Relaxed structures: Sn

Films of Sn with (110) faces were cut to different thicknesses. Each has the bulk's composition, and bare surfaces. The in-plane lattice was held at the bulk's, and all atoms relaxed.

The (110) surface of Sn (I41/amd), 4.2 Å film, relaxed in PBE (GPAW):
2
Lattice="3.2199 0 0 -1.6099 4.182 0 0 0 15.0973" pbc="T T F"
Sn -0.805 2.091 6.587
Sn 1.61 0 8.511

The (110) surface of Sn (I41/amd), 6.3 Å film, relaxed in PBE (GPAW):
3
Lattice="3.2199 0 0 -1.6099 4.182 0 0 0 17.1947" pbc="T T F"
Sn -0.805 2.091 6.581
Sn 1.61 0 8.597
Sn 0.805 2.091 10.614

The (110) surface of Sn (I41/amd), 8.4 Å film, relaxed in PBE (GPAW):
4
Lattice="3.2199 0 0 -1.6099 4.182 0 0 0 19.292" pbc="T T F"
Sn -0.805 2.091 6.505
Sn 1.61 0 8.512
Sn 0.805 2.091 10.78
Sn 0 0 12.787

The (110) surface of Sn (I41/amd), 10.5 Å film, relaxed in PBE (GPAW):
5
Lattice="3.2199 0 0 -1.6099 4.182 0 0 0 21.3893" pbc="T T F"
Sn -0.805 2.091 6.607
Sn 1.61 0 8.571
Sn 0.805 2.091 10.695
Sn 0 0 12.818
Sn -0.805 2.091 14.782
